Magnetic moments of VMoCrNi9 (R3m)

The starting structure is that of V2MoCo9 (R3m), with the V on one of its sites replaced by Cr, and Co replaced by Ni.

VASP relaxed the atoms and the lattice in PBE, with PBE PAW potentials (V_pv, Cr_pv, Ni_pv, Mo_pv), a 520 eV cutoff, Gaussian smearing of 0.1 eV and 6×6×6 k-points along the computed cell's own vectors. The spins are collinear and spin–orbit coupling is left out, so no moment has an orbital part. An atom's moment is the part within a sphere round it, so the atoms' moments needn't add up to the cell's. In a test, such moments on V to Ni lay typically 0.2 to 0.4 μB from measured ordered moments. In a test, a search of spin orders like the one below ended with antiparallel spins for three in four known antiferromagnets, and with parallel ones for seven in eight ferromagnets.

Computing times, on virtual CPUs of a shared Intel Xeon server
Method | k-points | Work | Runs | Total CPU time
PBE (VASP) | 6×6×6 | 1 cell of 24 atoms, relaxed | 8 | 38 h
A total includes any relaxation, mostly from another method's geometry, and further runs for band edges, spin states, other properties or references, whose cells and meshes can differ.

The PBE formation energy is against the pure elements, each relaxed by the same method, and has no fitted corrections. In a test on known compounds, such values lay typically 0.05 eV per atom from measured enthalpies, and over 0.18 in one case of ten. It doesn't show whether the crystal is stable against other compounds.

The crystal is trigonal (R3m). Its 24-atom cell in fractional coordinates:
a, b, c = 5.041, 5.041, 12.797 Å; α, β, γ = 78.64°, 90°, 120°
V 0.6089 0.2178 0.1734
V 0.1089 0.2178 0.6734
Cr 0.5002 0.0005 0.4993
Cr 0.0002 0.0005 0.9993
Ni 0.1139 0.2277 0.1643
Ni 0.1139 0.7218 0.1643
Ni 0.608 0.7218 0.1643
Ni 0.3863 0.7726 0.3342
Ni 0.3863 0.2794 0.3342
Ni 0.8931 0.2794 0.3342
Ni 0.5004 0.4986 0.001
Ni 0.9982 0.4986 0.001
Ni 0.5004 0.0008 0.001
Ni 0.6139 0.2277 0.6643
Ni 0.6139 0.7218 0.6643
Ni 0.108 0.7218 0.6643
Ni 0.8863 0.7726 0.8342
Ni 0.8863 0.2794 0.8342
Ni 0.3931 0.2794 0.8342
Ni 0.0004 0.4986 0.501
Ni 0.4982 0.4986 0.501
Ni 0.0004 0.0008 0.501
Mo 0.8905 0.7809 0.3286
Mo 0.3905 0.7809 0.8286

Spin moments in μB, in the same order of atoms:
PBE: −0.41 0.41 −2.44 2.44 0.09 0.09 0.09 −0.06 −0.06 −0.06 0.07 0.07 0.07 −0.09 −0.09 −0.09 0.06 0.06 0.06 −0.07 −0.07 −0.07 0.07 −0.07

Net spin moment of the 24-atom cell: PBE gives 0.00 μB
Formation energy: PBE gives −0.077 eV/atom
Volume: PBE gives 11.43 Å³ per atom

In PBE the state given has antiparallel spins that cancel, and no gap or one of under 0.1 eV. Its spins started with sizes of 2.5 μB on V and 3 μB on Cr. The cell was doubled to hold this order. The crystal was first relaxed from a start with parallel spins, and two other patterns of signs were then tried at that geometry. The lower lay 2 meV per atom of Cr or V below the first state, so it was relaxed in its turn and is the one given. The first had antiparallel spins that don't cancel, with a net moment of 5.00 μB for this cell. So small a difference leaves the true order open. The relaxation kept the symmetry of the atoms and their starting spins. Any distortions of under 0.02 Å were then averaged out.